Relaxed structures: NiPtCu8

Biaxial strain was applied to NiPtCu8 in the (001) plane. Positive strain is tensile. The atoms and the rest of the lattice relaxed, so that the only stress is the imposed one.

NiPtCu8 (P4/m), relaxed in GAM (VASP):
{"group": "P4/m", "cell": {"a": 5.846, "c": 3.73}, "sites": [["Cu", "4j", 0.1952, 0.6055, 0], ["Cu", "4k", 0.0935, 0.2962, 0.5], ["Ni", "1a", 0, 0, 0], ["Pt", "1d", 0.5, 0.5, 0.5]]}

NiPtCu8 (P4/m), relaxed in r2SCAN+rVV10+SOC (our DFT code):
{"group": "P4/m", "cell": {"a": 5.665, "c": 3.62}, "sites": [["Cu", "4j", 0.1927, 0.6063, 0], ["Cu", "4k", 0.0933, 0.2952, 0.5], ["Ni", "1a", 0, 0, 0], ["Pt", "1d", 0.5, 0.5, 0.5]]}

NiPtCu8 (P4/m), -0.8% biaxial strain in the (001) plane, relaxed in r2SCAN (our DFT code):
{"group": "P4/m", "cell": {"a": 5.644, "c": 3.677}, "sites": [["Cu", "4j", 0.1933, 0.6063, 0], ["Cu", "4k", 0.0921, 0.2951, 0.5], ["Ni", "1a", 0, 0, 0], ["Pt", "1d", 0.5, 0.5, 0.5]]}

NiPtCu8 (P4/m), -0.8% biaxial strain in the (001) plane, relaxed in PBEsol (our DFT code):
{"group": "P4/m", "cell": {"a": 5.624, "c": 3.661}, "sites": [["Cu", "4j", 0.1937, 0.6061, 0], ["Cu", "4k", 0.0922, 0.2954, 0.5], ["Ni", "1a", 0, 0, 0], ["Pt", "1d", 0.5, 0.5, 0.5]]}

NiPtCu8 (P4/m), -0.8% biaxial strain in the (001) plane, relaxed in HSE06 (our DFT code):
{"group": "P4/m", "cell": {"a": 5.704, "c": 3.717}, "sites": [["Cu", "4j", 0.1951, 0.6062, 0], ["Cu", "4k", 0.0928, 0.295, 0.5], ["Ni", "1a", 0, 0, 0], ["Pt", "1d", 0.5, 0.5, 0.5]]}

NiPtCu8 (P4/m), +0.8% biaxial strain in the (001) plane, relaxed in r2SCAN (our DFT code):
{"group": "P4/m", "cell": {"a": 5.736, "c": 3.593}, "sites": [["Cu", "4j", 0.1919, 0.6063, 0], ["Cu", "4k", 0.0945, 0.2948, 0.5], ["Ni", "1a", 0, 0, 0], ["Pt", "1d", 0.5, 0.5, 0.5]]}

NiPtCu8 (P4/m), +0.8% biaxial strain in the (001) plane, relaxed in PBEsol (our DFT code):
{"group": "P4/m", "cell": {"a": 5.715, "c": 3.576}, "sites": [["Cu", "4j", 0.1923, 0.6062, 0], ["Cu", "4k", 0.0947, 0.2951, 0.5], ["Ni", "1a", 0, 0, 0], ["Pt", "1d", 0.5, 0.5, 0.5]]}

NiPtCu8 (P4/m), +0.8% biaxial strain in the (001) plane, relaxed in HSE06 (our DFT code):
{"group": "P4/m", "cell": {"a": 5.796, "c": 3.638}, "sites": [["Cu", "4j", 0.1941, 0.6061, 0], ["Cu", "4k", 0.095, 0.2946, 0.5], ["Ni", "1a", 0, 0, 0], ["Pt", "1d", 0.5, 0.5, 0.5]]}

NiPtCu8 (P4/m), +1.6% biaxial strain in the (001) plane, relaxed in r2SCAN (our DFT code):
{"group": "P4/m", "cell": {"a": 5.781, "c": 3.548}, "sites": [["Cu", "4j", 0.1912, 0.6063, 0], ["Cu", "4k", 0.0957, 0.2946, 0.5], ["Ni", "1a", 0, 0, 0], ["Pt", "1d", 0.5, 0.5, 0.5]]}

NiPtCu8 (P4/m), +1.6% biaxial strain in the (001) plane, relaxed in PBEsol (our DFT code):
{"group": "P4/m", "cell": {"a": 5.76, "c": 3.532}, "sites": [["Cu", "4j", 0.1915, 0.6061, 0], ["Cu", "4k", 0.0959, 0.295, 0.5], ["Ni", "1a", 0, 0, 0], ["Pt", "1d", 0.5, 0.5, 0.5]]}

NiPtCu8 (P4/m), +1.6% biaxial strain in the (001) plane, relaxed in GAM (VASP):
{"group": "P4/m", "cell": {"a": 5.939, "c": 3.65}, "sites": [["Cu", "4j", 0.194, 0.6052, 0], ["Cu", "4k", 0.0957, 0.2959, 0.5], ["Ni", "1a", 0, 0, 0], ["Pt", "1d", 0.5, 0.5, 0.5]]}

NiPtCu8 (P4/m), +1.6% biaxial strain in the (001) plane, relaxed in r2SCAN+rVV10+SOC (our DFT code):
{"group": "P4/m", "cell": {"a": 5.755, "c": 3.533}, "sites": [["Cu", "4j", 0.1913, 0.6062, 0], ["Cu", "4k", 0.0957, 0.2949, 0.5], ["Ni", "1a", 0, 0, 0], ["Pt", "1d", 0.5, 0.5, 0.5]]}

NiPtCu8 (P4/m), +1.6% biaxial strain in the (001) plane, relaxed in HSE06 (our DFT code):
{"group": "P4/m", "cell": {"a": 5.842, "c": 3.597}, "sites": [["Cu", "4j", 0.1935, 0.6059, 0], ["Cu", "4k", 0.0961, 0.2943, 0.5], ["Ni", "1a", 0, 0, 0], ["Pt", "1d", 0.5, 0.5, 0.5]]}

NiPtCu8 (P4/m), +1.6% biaxial strain in the (001) plane, other dimensions held, relaxed in r2SCAN (our DFT code):
{"group": "P4/m", "cell": {"a": 5.781, "c": 3.635}, "sites": [["Cu", "4j", 0.1925, 0.6063, 0], ["Cu", "4k", 0.0948, 0.2945, 0.5], ["Ni", "1a", 0, 0, 0], ["Pt", "1d", 0.5, 0.5, 0.5]]}

NiPtCu8 (P4/m), +1.6% biaxial strain in the (001) plane, other dimensions held, relaxed in PBEsol (our DFT code):
{"group": "P4/m", "cell": {"a": 5.76, "c": 3.619}, "sites": [["Cu", "4j", 0.1929, 0.6061, 0], ["Cu", "4k", 0.0949, 0.2949, 0.5], ["Ni", "1a", 0, 0, 0], ["Pt", "1d", 0.5, 0.5, 0.5]]}

NiPtCu8 (P4/m), +1.6% biaxial strain in the (001) plane, other dimensions held, relaxed in HSE06 (our DFT code):
{"group": "P4/m", "cell": {"a": 5.842, "c": 3.678}, "sites": [["Cu", "4j", 0.1948, 0.606, 0], ["Cu", "4k", 0.0954, 0.2943, 0.5], ["Ni", "1a", 0, 0, 0], ["Pt", "1d", 0.5, 0.5, 0.5]]}
